Relaxed structures: RbGd2CuS4

In RbGd2CuS4, one S atom in 16 (next to 2 Cu) was replaced by P, Br or Bi. All runs used one cell of 32 atoms, in which the atoms and the lattice relaxed.

RbGd2CuS4 (started in Cmcm), spin-polarized, relaxed in HSE06:
{"group": "P2_1/m", "cell": {"a": 4.025, "b": 13.89, "c": 7.203, "beta": 106.22}, "sites": [["Cu", "2e", 0.1657, 0.25, 0.3314], ["Gd", "4f", 0.3658, 0.562, 0.7316], ["Rb", "2e", 0.1073, 0.75, 0.2146], ["S", "2a", 0, 0, 0], ["S", "2e", 0.4239, 0.75, 0.8479], ["S", "4f", 0.2596, 0.1088, 0.5193]]}

RbGd2CuS4 (started in Cmcm), spin-polarized, relaxed in HSE03:
{"group": "P2_1/m", "cell": {"a": 4.026, "b": 13.894, "c": 7.206, "beta": 106.22}, "sites": [["Cu", "2e", 0.1657, 0.25, 0.3314], ["Gd", "4f", 0.3658, 0.5619, 0.7317], ["Rb", "2e", 0.1072, 0.75, 0.2145], ["S", "2a", 0, 0, 0], ["S", "2e", 0.4239, 0.75, 0.8479], ["S", "4f", 0.2596, 0.1088, 0.5192]]}

P substituting for S (next to 2 Cu) in RbGd2CuS4 (Cmcm), 1 in 16, spin-polarized, relaxed in PBEsol:
32
Lattice="-1.9791 6.852 0 7.9147 -0.0004 0 -3.9574 0.0002 -13.6492" pbc="T T T"
Gd -3.957 5.02 -12.84
Gd -0.001 5.017 -12.841
S -1.968 3.289 -12.143
S 1.967 3.29 -12.148
Rb 0.015 1.467 -10.237
Rb 3.944 1.484 -10.237
Cu -2.02 4.614 -10.237
Cu 2.018 4.613 -10.237
P -3.959 5.796 -10.237
S 0.001 5.771 -10.237
S -1.968 3.289 -8.331
S 1.967 3.29 -8.326
Gd -0.001 5.017 -7.633
Gd 3.958 5.019 -7.633
S 0.01 0 -6.795
S 3.947 0.001 -6.798
Gd -1.981 1.835 -5.995
Gd 1.981 1.837 -5.986
S -0.003 3.564 -5.306
S 3.96 3.555 -5.292
S 1.978 1.034 -3.408
S 5.936 1.034 -3.417
Cu 0 2.254 -3.418
Cu 3.957 2.254 -3.407
Rb -1.979 5.395 -3.412
Rb 1.978 5.394 -3.413
S 0.003 3.556 -1.533
S 3.955 3.564 -1.519
Gd 1.976 1.835 -0.829
Gd 5.938 1.837 -0.839
S 3.968 -0.001 -0.03
S 7.904 0.001 -0.026

P substituting for S (next to 2 Cu) in RbGd2CuS4 (Cmcm), 1 in 16, spin-polarized, relaxed in r2SCAN:
32
Lattice="-2.0126 6.9056 0 8.0507 0 0 -4.0253 0 -13.884" pbc="T T T"
Gd -4.025 5.055 -13.077
Gd -0.001 5.052 -13.059
S -2.004 3.32 -12.362
S 2.004 3.323 -12.366
Rb 0.013 1.483 -10.413
Rb 4.013 1.495 -10.413
Cu -2.051 4.675 -10.413
Cu 2.051 4.676 -10.413
P -4.026 5.756 -10.413
S 0 5.794 -10.413
S -2.004 3.32 -8.464
S 2.004 3.323 -8.46
Gd -0.001 5.052 -7.768
Gd 4.026 5.055 -7.749
S 0.009 0.001 -6.913
S 4.017 0.004 -6.918
Gd -2.014 1.855 -6.082
Gd 2.014 1.854 -6.076
S -0.002 3.589 -5.408
S 4.027 3.576 -5.388
S 2.013 1.057 -3.468
S 6.038 1.057 -3.474
Cu 0 2.28 -3.479
Cu 4.025 2.28 -3.463
Rb -2.013 5.434 -3.471
Rb 2.013 5.434 -3.471
S 0.002 3.576 -1.554
S 4.024 3.589 -1.534
Gd 2.011 1.855 -0.86
Gd 6.04 1.854 -0.866
S -0.009 0.004 -0.024
S 4.034 0.001 -0.029

Br substituting for S (next to 2 Cu) in RbGd2CuS4 (Cmcm), 1 in 16, spin-polarized, relaxed in PBEsol:
32
Lattice="-1.9846 6.8713 0 7.9331 -0.0015 0 -3.9666 0.0008 -13.6813" pbc="T T T"
S -0.007 0.016 -13.672
Gd -3.971 5.03 -13.061
Gd 0.001 5.058 -12.892
S -2.012 3.323 -12.182
S 2.007 3.323 -12.19
Rb 0.038 1.482 -10.261
Rb 3.932 1.584 -10.261
Cu -1.604 4.391 -10.261
Cu 1.628 4.398 -10.261
Br -3.992 5.899 -10.261
S 0.01 5.915 -10.261
S -2.012 3.323 -8.34
S 2.007 3.323 -8.332
Gd 0.001 5.058 -7.63
Gd 3.962 5.029 -7.46
S -0.007 0.016 -6.85
S 3.972 0.011 -6.83
Gd -1.971 1.83 -6.005
Gd 1.97 1.821 -6.004
S 0.001 3.584 -5.316
S 3.964 3.567 -5.271
S 1.983 1.035 -3.419
S 5.949 1.034 -3.421
Cu 0 2.253 -3.441
Cu 3.966 2.252 -3.399
Rb -1.985 5.41 -3.416
Rb 1.982 5.409 -3.424
S -0.002 3.568 -1.57
S 3.968 3.583 -1.525
Gd 1.995 1.829 -0.835
Gd 5.937 1.82 -0.837
S 0.005 0.012 -0.011

Br substituting for S (next to 2 Cu) in RbGd2CuS4 (Cmcm), 1 in 16, spin-polarized, relaxed in r2SCAN:
32
Lattice="-2.0105 6.9481 0 8.0357 -0.0019 0 -4.0178 0.0009 -13.8664" pbc="T T T"
S -0.008 0.015 -13.86
Gd -4.023 5.094 -13.24
Gd 0.001 5.124 -13.072
S -2.038 3.37 -12.352
S 2.032 3.369 -12.36
Rb 0.042 1.485 -10.4
Rb 3.98 1.609 -10.4
Cu -1.575 4.394 -10.4
Cu 1.604 4.403 -10.4
Br -4.051 5.971 -10.4
S 0.011 5.963 -10.4
S -2.038 3.37 -8.448
S 2.032 3.369 -8.439
Gd 0.001 5.124 -7.728
Gd 4.012 5.093 -7.56
S -0.008 0.015 -6.939
S 4.024 0.011 -6.919
Gd -1.996 1.847 -6.087
Gd 1.994 1.837 -6.086
S 0.001 3.62 -5.396
S 4.016 3.606 -5.357
S 2.008 1.068 -3.466
S 6.026 1.067 -3.467
Cu 0 2.292 -3.486
Rb -2.011 5.469 -3.463
Rb 2.007 5.468 -3.47
Cu 4.017 2.291 -3.447
S -0.002 3.607 -1.576
S 4.019 3.619 -1.537
Gd 2.022 1.846 -0.846
Gd 6.012 1.836 -0.848
S 0.007 0.012 -0.014

Bi substituting for S (next to 2 Cu) in RbGd2CuS4 (Cmcm), 1 in 16, spin-polarized, relaxed in PBEsol:
32
Lattice="-1.9781 6.9426 0 7.9254 0.0038 0 -3.9627 -0.0019 -13.7527" pbc="T T T"
Gd -3.961 5.057 -13.131
Gd -0.007 5.091 -12.954
S -1.977 3.347 -12.265
S 1.976 3.373 -12.302
Rb 0.162 1.654 -10.315
Rb 3.846 1.737 -10.315
Cu -1.812 4.556 -10.315
Cu 1.842 4.583 -10.315
S 0.01 5.917 -10.315
Bi -3.956 6.148 -10.315
S -1.977 3.347 -8.364
S 1.976 3.373 -8.327
Gd -0.007 5.091 -7.675
Gd 3.965 5.061 -7.498
S -1.959 6.91 -6.765
S 1.961 6.917 -6.775
Gd -1.975 1.835 -6.04
Gd 1.973 1.833 -5.995
S 3.968 3.544 -5.28
S -0.009 3.578 -5.349
S 5.941 1.024 -3.457
Cu -0.004 2.241 -3.472
S 1.978 1.022 -3.42
Cu 3.958 2.243 -3.405
Rb -1.982 5.447 -3.433
Rb 1.981 5.449 -3.443
S 0.005 3.542 -1.597
S 3.954 3.58 -1.527
Gd 5.936 1.835 -0.881
Gd 1.988 1.837 -0.837
S 2.004 6.912 -0.112
S 5.924 6.919 -0.102

Bi substituting for S (next to 2 Cu) in RbGd2CuS4 (Cmcm), 1 in 16, spin-polarized, relaxed in r2SCAN:
32
Lattice="-2.0036 7.0055 0 8.0355 0.0061 0 -4.0177 -0.003 -13.9931" pbc="T T T"
Gd -4.022 5.103 -13.342
Gd -0.008 5.131 -13.18
S -2.003 3.377 -12.491
S 2 3.399 -12.53
Rb 0.17 1.668 -10.495
Rb 3.901 1.743 -10.495
Cu -1.835 4.583 -10.495
Cu 1.899 4.635 -10.495
S 0.014 5.935 -10.495
Bi -3.997 6.183 -10.495
S -2.003 3.377 -8.498
S 2 3.399 -8.459
Gd -0.008 5.131 -7.81
Gd 4.014 5.109 -7.647
S -1.985 6.969 -6.874
S 1.988 6.981 -6.889
Gd -2.003 1.855 -6.13
Gd 1.999 1.852 -6.088
S -0.01 3.609 -5.448
S 4.022 3.577 -5.386
S 2.006 1.056 -3.48
S 6.024 1.059 -3.517
Cu -0.004 2.281 -3.527
Cu 4.013 2.284 -3.469
Rb -2.009 5.498 -3.494
Rb 2.009 5.501 -3.503
S 0.004 3.574 -1.61
S 4.008 3.613 -1.548
Gd 2.015 1.858 -0.866
Gd 6.017 1.855 -0.909
S 2.033 6.972 -0.123
S 6.006 6.984 -0.108
